Crystal record: PbZn3SeSTe2 (Cm)

This crystal was built from CdZn3Se2Te2 (Cmm2; itself made from CdZn3Se4 by substitution) by replacing 50% of the Se by S in an ordered pattern, then replacing Cd by Pb.

How was it computed?
We optimised the atoms and lattice with plane-wave PBE in our DFT code, keeping the symmetry. We then ran the hybrid PBE0 (VASP) on the result. For comparison we relaxed it with r2SCAN+SOC (our DFT code).

Computing times, on virtual CPUs of a shared Intel Xeon (Granite Rapids) server
Method | k-points | One run
PBE (our DFT code) | 5×5×5 | 2.4 min on 1 CPU
r2SCAN+SOC (our DFT code) | 5×5×5 | 91 s on 16 CPUs
PBE0 (VASP) | 3×3×3 | not given
One run is the wall time to compute the 8-atom cell from scratch, at fixed geometry with those k-points, plus any analysis of its bands, orbitals and charges, which differs between methods.

The PBE0 k-mesh misses a band edge, which was reached by a step of 0.19 eV along the PBE bands. The formation energy's elemental references include the S8 molecule. In PBE, the conduction edge lies off the points of symmetry and was only roughly located, which at times puts the electron mass 10% or more off. In PBE, the valence edge lies off the points of symmetry and was only roughly located, which at times puts the hole mass 10% or more off.

Where are the atoms?
The crystal is monoclinic (Cm). Its primitive cell in POSCAR format:
PbZn3SeSTe2
1.0
4.7584 -4.15 -0.0484
4.7584 4.15 -0.0484
-0.068 0 5.7214
Zn S Se Pb Te
3 1 1 1 2
Direct
0.0072 0.4961 0.5262
0.4961 0.0072 0.5262
0.4923 0.4923 0.9951
0.2948 0.2948 0.7386
0.7084 0.7084 0.7538
0.0048 0.0048 0.8959
0.2438 0.7526 0.282
0.7526 0.2438 0.282

What does the calculation predict?
Band gap (eV): PBE gives 0.87, PBE0 gives 2.31
Formation energy (eV/atom): PBE gives −0.460
Volume per atom (Å³): PBE gives 28.24, r2SCAN+SOC gives 27.34
Bulk modulus (GPa): PBE gives 36
Harmonic-mean electron mass (m_e): PBE gives 0.286
Harmonic-mean hole mass (m_e): PBE gives 0.78

In PBE the gap is indirect; the valence edge is mainly S p, Se p and Te p.

What is known of its stability?
At 0 K, PBE finds no imaginary vibration at the zone centre.